Relaxed structures: HfZrTiN3

In strained HfZrTiN3, one Ti atom in 4 was replaced by V, Mo or Sn. All runs used one cell of 24 atoms, in which the atoms and the lattice normal to the strained plane relaxed.

HfZrTiN3 (P3m1), under +3% of biaxial strain in the (0001) plane, relaxed in PBEsol (VASP):
{"group": "P3m1", "cell": {"a": 3.23, "c": 7.461}, "sites": [["Hf", "1c", "2/3", "1/3", 0.343], ["N", "1a", 0, 0, 0.506], ["N", "1b", "1/3", "2/3", 0.1734], ["N", "1c", "2/3", "1/3", 0.8192], ["Ti", "1b", "1/3", "2/3", 0.6691], ["Zr", "1a", 0, 0, 0.9894]]}

V substituting for Ti in HfZrTiN3 (P3m1), under +3% of biaxial strain in the (0001) plane, 1 in 4, relaxed in PBEsol (VASP):
{"group": "P3m1", "cell": {"a": 6.46, "c": 7.415}, "sites": [["Hf", "1c", "2/3", "1/3", 0.6597], ["Hf", "3d", 0.1657, 0.3314, 0.654], ["N", "1a", 0, 0, 0.8265], ["N", "1b", "1/3", "2/3", 0.4932], ["N", "1c", "2/3", "1/3", 0.1814], ["N", "3d", 0.0003, 0.5001, 0.8269], ["N", "3d", 0.1675, 0.3349, 0.182], ["N", "3d", 0.3351, 0.1675, 0.4928], ["Ti", "3d", 0.5003, 0.0006, 0.3314], ["V", "1a", 0, 0, 0.3292], ["Zr", "1b", "1/3", "2/3", 0.0081], ["Zr", "3d", 0.3314, 0.1657, 0.0134]]}

Mo substituting for Ti in HfZrTiN3 (P3m1), under +3% of biaxial strain in the (0001) plane, 1 in 4, relaxed in PBEsol (VASP):
{"group": "P3m1", "cell": {"a": 6.46, "c": 7.442}, "sites": [["Hf", "1c", "2/3", "1/3", 0.662], ["Hf", "3d", 0.1654, 0.3308, 0.6538], ["Mo", "1a", 0, 0, 0.3343], ["N", "1a", 0, 0, 0.8269], ["N", "1b", "1/3", "2/3", 0.4937], ["N", "1c", "2/3", "1/3", 0.1814], ["N", "3d", 0.0004, 0.5002, 0.827], ["N", "3d", 0.1714, 0.3428, 0.1798], ["N", "3d", 0.3426, 0.1713, 0.4945], ["Ti", "3d", 0.501, 0.0021, 0.3307], ["Zr", "1b", "1/3", "2/3", 0.0043], ["Zr", "3d", 0.3316, 0.1658, 0.0133]]}

Sn substituting for Ti in HfZrTiN3 (P3m1), under +3% of biaxial strain in the (0001) plane, 1 in 4, relaxed in PBEsol (VASP):
{"group": "P3m1", "cell": {"a": 6.46, "c": 7.581}, "sites": [["Hf", "1c", "2/3", "1/3", 0.6657], ["Hf", "3d", 0.1701, 0.3401, 0.6637], ["N", "1a", 0, 0, 0.8261], ["N", "1b", "1/3", "2/3", 0.4939], ["N", "1c", "2/3", "1/3", 0.1823], ["N", "3d", 0.0002, 0.5001, 0.8253], ["N", "3d", 0.1675, 0.3349, 0.1796], ["N", "3d", 0.3376, 0.1688, 0.497], ["Sn", "1a", 0, 0, 0.3345], ["Ti", "3d", 0.5019, 0.0038, 0.3295], ["Zr", "1b", "1/3", "2/3", 0.001], ["Zr", "3d", 0.342, 0.171, 0.0039]]}
